Relaxed structures: InVO4

In InVO4, every In atom was replaced by La, Er or Bi. Each began in the structure of InVO4, and the atoms and the lattice relaxed within its symmetry.

InVO4 (I41/a), relaxed in AM05+U (VASP):
{"group": "I4_1/a", "origin": 2, "cell": {"a": 4.925, "c": 10.96}, "sites": [["In", "4b", 0, 0.25, 0.625], ["O", "16f", 0.1647, 0.4921, 0.7935], ["V", "4a", 0, 0.25, 0.125]]}

InVO4 (I41/a), relaxed in MS1 (VASP):
{"group": "I4_1/a", "origin": 2, "cell": {"a": 4.934, "c": 10.982}, "sites": [["In", "4b", 0, 0.25, 0.625], ["O", "16f", 0.1624, 0.4928, 0.7941], ["V", "4a", 0, 0.25, 0.125]]}

InVO4 (I41/a), relaxed in CAM-B3LYP (our DFT code):
{"group": "I4_1/a", "origin": 2, "cell": {"a": 4.859, "c": 11.175}, "sites": [["In", "4b", 0, 0.25, 0.625], ["O", "16f", 0.1631, 0.4936, 0.7978], ["V", "4a", 0, 0.25, 0.125]]}

LaVO4 (I41/a), relaxed in AM05+U (VASP):
{"group": "I4_1/a", "origin": 2, "cell": {"a": 5.205, "c": 11.86}, "sites": [["La", "4b", 0, 0.25, 0.625], ["O", "16f", 0.1322, 0.0004, 0.2036], ["V", "4a", 0, 0.25, 0.125]]}

LaVO4 (I41/a), relaxed in MS1 (VASP):
{"group": "I4_1/a", "origin": 2, "cell": {"a": 5.222, "c": 11.958}, "sites": [["La", "4b", 0, 0.25, 0.625], ["O", "16f", 0.1297, 0.0016, 0.2027], ["V", "4a", 0, 0.25, 0.125]]}

LaVO4 (I41/a), relaxed in CAM-B3LYP (our DFT code):
{"group": "I4_1/a", "origin": 2, "cell": {"a": 5.199, "c": 11.999}, "sites": [["La", "4b", 0, 0.25, 0.625], ["O", "16f", 0.1241, 0.0032, 0.2013], ["V", "4a", 0, 0.25, 0.125]]}

ErVO4 (I41/a), spin-polarized, relaxed in r2SCAN (our DFT code):
{"group": "I4_1/a", "origin": 2, "cell": {"a": 5.009, "c": 11.099}, "sites": [["Er", "4b", 0, 0.25, 0.625], ["O", "16f", 0.1467, 0.4963, 0.7937], ["V", "4a", 0, 0.25, 0.125]]}

ErVO4 (I41/a), spin-polarized, relaxed in MS1 (VASP):
{"group": "I4_1/a", "origin": 2, "cell": {"a": 5.039, "c": 11.135}, "sites": [["Er", "4b", 0, 0.25, 0.625], ["O", "16f", 0.1474, 0.4955, 0.7935], ["V", "4a", 0, 0.25, 0.125]]}

BiVO4 (I41/a), relaxed in AM05+U (VASP):
{"group": "I4_1/a", "origin": 2, "cell": {"a": 5.139, "c": 11.573}, "sites": [["Bi", "4b", 0, 0.25, 0.625], ["O", "16f", 0.1429, 0.4993, 0.7953], ["V", "4a", 0, 0.25, 0.125]]}

BiVO4 (I41/a), relaxed in MS1 (VASP):
{"group": "I4_1/a", "origin": 2, "cell": {"a": 5.15, "c": 11.676}, "sites": [["Bi", "4b", 0, 0.25, 0.625], ["O", "16f", 0.1411, 0.0007, 0.2038], ["V", "4a", 0, 0.25, 0.125]]}

BiVO4 (I41/a), relaxed in CAM-B3LYP (our DFT code):
{"group": "I4_1/a", "origin": 2, "cell": {"a": 5.117, "c": 11.676}, "sites": [["Bi", "4b", 0, 0.25, 0.625], ["O", "16f", 0.1359, 0.002, 0.2024], ["V", "4a", 0, 0.25, 0.125]]}

BiVO4 (I41/a), held on the lattice of InVO4, relaxed in PBEsol (our DFT code):
{"group": "I4_1/a", "origin": 2, "cell": {"a": 4.896, "c": 10.912}, "sites": [["Bi", "4b", 0, 0.25, 0.625], ["O", "16f", 0.1541, 0.0036, 0.2098], ["V", "4a", 0, 0.25, 0.125]]}

BiVO4 (I41/a), held on the lattice of InVO4, relaxed in AM05+U (VASP):
{"group": "I4_1/a", "origin": 2, "cell": {"a": 4.925, "c": 10.958}, "sites": [["Bi", "4b", 0, 0.25, 0.625], ["O", "16f", 0.1568, 0.0028, 0.2104], ["V", "4a", 0, 0.25, 0.125]]}

BiVO4 (I41/a), held on the lattice of InVO4, relaxed in r2SCAN (our DFT code):
{"group": "I4_1/a", "origin": 2, "cell": {"a": 4.898, "c": 10.948}, "sites": [["Bi", "4b", 0, 0.25, 0.625], ["O", "16f", 0.1526, 0.0032, 0.2093], ["V", "4a", 0, 0.25, 0.125]]}

BiVO4 (I41/a), held on the lattice of InVO4, relaxed in MS1 (VASP):
{"group": "I4_1/a", "origin": 2, "cell": {"a": 4.934, "c": 10.983}, "sites": [["Bi", "4b", 0, 0.25, 0.625], ["O", "16f", 0.1548, 0.0033, 0.2095], ["V", "4a", 0, 0.25, 0.125]]}

BiVO4 (I41/a), held on the lattice of InVO4, relaxed in CAM-B3LYP (our DFT code):
{"group": "I4_1/a", "origin": 2, "cell": {"a": 4.859, "c": 11.175}, "sites": [["Bi", "4b", 0, 0.25, 0.625], ["O", "16f", 0.1447, 0.0009, 0.2072], ["V", "4a", 0, 0.25, 0.125]]}

BiVO4 (I41/a), held on the lattice of InVO4, relaxed in HSE06 (our DFT code):
{"group": "I4_1/a", "origin": 2, "cell": {"a": 4.869, "c": 11.081}, "sites": [["Bi", "4b", 0, 0.25, 0.625], ["O", "16f", 0.1476, 0.0014, 0.2079], ["V", "4a", 0, 0.25, 0.125]]}
